Relaxed structures: MnFeCoNi

In MnFeCoNi at 3 GPa, every Mn atom was replaced by V or Pd. Each began in the structure of MnFeCoNi, and the atoms and the lattice relaxed at 3 GPa within its symmetry.

VFeCoNi (Pmmm), at 3 GPa, spin-polarized, relaxed in PBEsol (VASP) (doubtful):
{"group": "Pmmm", "cell": {"a": 3.448, "b": 3.5, "c": 3.518}, "sites": [["Co", "1g", 0, 0.5, 0.5], ["Fe", "1a", 0, 0, 0], ["Ni", "1d", 0.5, 0, 0.5], ["V", "1f", 0.5, 0.5, 0]]}

PdFeCoNi (Pmmm), at 3 GPa, spin-polarized, relaxed in PBEsol (VASP):
{"group": "Pmmm", "cell": {"a": 3.557, "b": 3.643, "c": 7.128}, "sites": [["Co", "2s", 0.5, 0, 0.2521], ["Fe", "1a", 0, 0, 0], ["Fe", "1c", 0, 0, 0.5], ["Ni", "2r", 0, 0.5, 0.2512], ["Pd", "1f", 0.5, 0.5, 0], ["Pd", "1h", 0.5, 0.5, 0.5]]}
